Orthorhombic Pb4Ni2W2O13 from first principles

The starting structure is that of Pb4Sn2Sb2O13 (Imm2), with Sn replaced by Ni, and Sb replaced by W.

VASP relaxed the atoms and the lattice in PBE+U, with PBE PAW potentials (O, Ni_pv, W_sv, Pb_d), a 520 eV cutoff, Gaussian smearing of 0.05 eV, U = 6.2 eV on Ni d, U = 6.2 eV on W d and 4×4×4 k-points along the computed cell's own vectors. r2SCAN was run once at that geometry, with no U, from the same starting spins. The spins are collinear and spin–orbit coupling is left out, so no moment has an orbital part. An atom's moment is the part within a sphere round it, so the atoms' moments needn't add up to the cell's. In a test, such moments on V to Ni lay typically 0.2 to 0.4 μB from measured ordered moments. In a test, a search of spin orders like the one below ended with antiparallel spins for three in four known antiferromagnets, and with parallel ones for seven in eight ferromagnets.

Computing times, on virtual CPUs of a shared Intel Xeon server
Method | k-points | Work | Runs | Total CPU time
PBE+U (VASP) | 4×4×4 | 1 cell of 21 atoms, relaxed | 16 | 13 h
r2SCAN (VASP) | 4×4×4 | 1 cell of 21 atoms, fixed geometry | 1 | 5.2 h
A total includes any relaxation, mostly from another method's geometry, and further runs for band edges, spin states, other properties or references, whose cells and meshes can differ.

In a metal, r2SCAN tends to overstate moments. The PBE+U formation energy is against the pure elements, each relaxed by the same method but with no U on Ni or W. It includes the fitted corrections of Wang et al. (2021) that the Materials Project uses: −0.687 eV for each O, −2.541 eV for each Ni and −4.438 eV for each W. In a test on known compounds, such values lay typically 0.05 eV per atom from measured enthalpies, and over 0.18 in one case of ten. It doesn't show whether the crystal is stable against other compounds.

The crystal is orthorhombic, Imm2 (No. 44), with a = 7.377 Å, b = 7.540 Å, c = 10.462 Å. These and the sites are of the conventional cell, and the computed one has 21 atoms.

Element | Site | Position | Spin moment in PBE+U (μB) | Spin moment in r2SCAN (μB)
O | 2a | 0, 0, 0.1524 | 0.42 | 0.52
O | 2a | 0, 0, 0.5580 | 0.00 | 0.01
O | 8e | 0.1895, 0.2092, 0.3771 | 0.03 | 0.06
O | 2b | 1/2, 0, 0.3516 | 0.45 | 0.58
O | 2b | 0, 1/2, 0.4438 | 0.00 | 0.01
O | 8e | 0.3146, 0.2040, 0.1265 | 0.03 | 0.08
O | 2a | 0, 0, 0.8631 | 0.02 | 0.03
Ni | 4c | 0.2495, 0, 0.2521 | 1.80 | 1.75
W | 4d | 0, 0.2509, 0.5011 | 0.05 | 0.04
Pb | 4c | 0.2590, 0, 0.7445 | 0.00 | 0.00
Pb | 4d | 0, 0.2432, 0.9982 | 0.08 | 0.08

Property | Method and value
Net spin moment of the 21-atom cell | PBE+U gives 5.26 μB, r2SCAN gives 5.66 μB
Formation energy | PBE+U gives −1.653 eV/atom
Volume | PBE+U gives 13.85 Å³ per atom

In PBE+U the state given has parallel spins, and no gap or one of under 0.1 eV. Its spins started with sizes of 1 μB on Ni and 0.6 μB on W. The crystal was first relaxed from a start with parallel spins, and one other pattern of signs was then tried at that geometry. The first state is the one given. The other had antiparallel spins that cancel, and lay 35 meV per atom of Ni above it. An order that wasn't tried may lie lower. The relaxation kept the symmetry of the atoms and their starting spins. Any distortions of under 0.02 Å were then averaged out.